Relaxed structures: Cu2ClBr

Films of Cu2ClBr with (010) faces were cut to different thicknesses. Each has the bulk's composition, and bare surfaces. Indices refer to the conventional cell of the ordered crystal (Pmc21). On the hexagonal axes of the simpler crystal in which Cl and Br aren't told apart, (010) is of the type {10-10}. The in-plane lattice was held at the bulk's, and all atoms relaxed.

The (010) surface of Cu2ClBr (Pmc21), 19.9 Å film, relaxed in PBEsol (VASP):
24
Lattice="6.3472 0 0 0 3.8355 0 0 0 30.617" pbc="T T F"
Br 3.025 0 6.285
Cu 1.006 0 7.549
Cl 6.03 1.918 7.545
Cu 2.878 1.918 7.695
Cu 0.997 1.918 9.367
Cl 3.253 1.918 9.934
Br 0.16 0 10.818
Cu 4.116 0 10.865
Cu 0.92 0 13.117
Br 3.338 0 13.17
Cl 0.175 1.918 14.166
Cu 4.252 1.918 14.349
Cu 1.078 1.918 16.268
Cl 3.348 1.918 16.451
Br 0.164 0 17.447
Cu 4.094 0 17.5
Cu 0.942 0 19.752
Br 3.334 0 19.799
Cl 0.079 1.918 20.683
Cu 4.17 1.918 21.25
Cu 6.051 1.918 22.922
Cu 4.179 0 23.068
Cl 2.856 1.918 23.073
Br 6.199 0 24.332
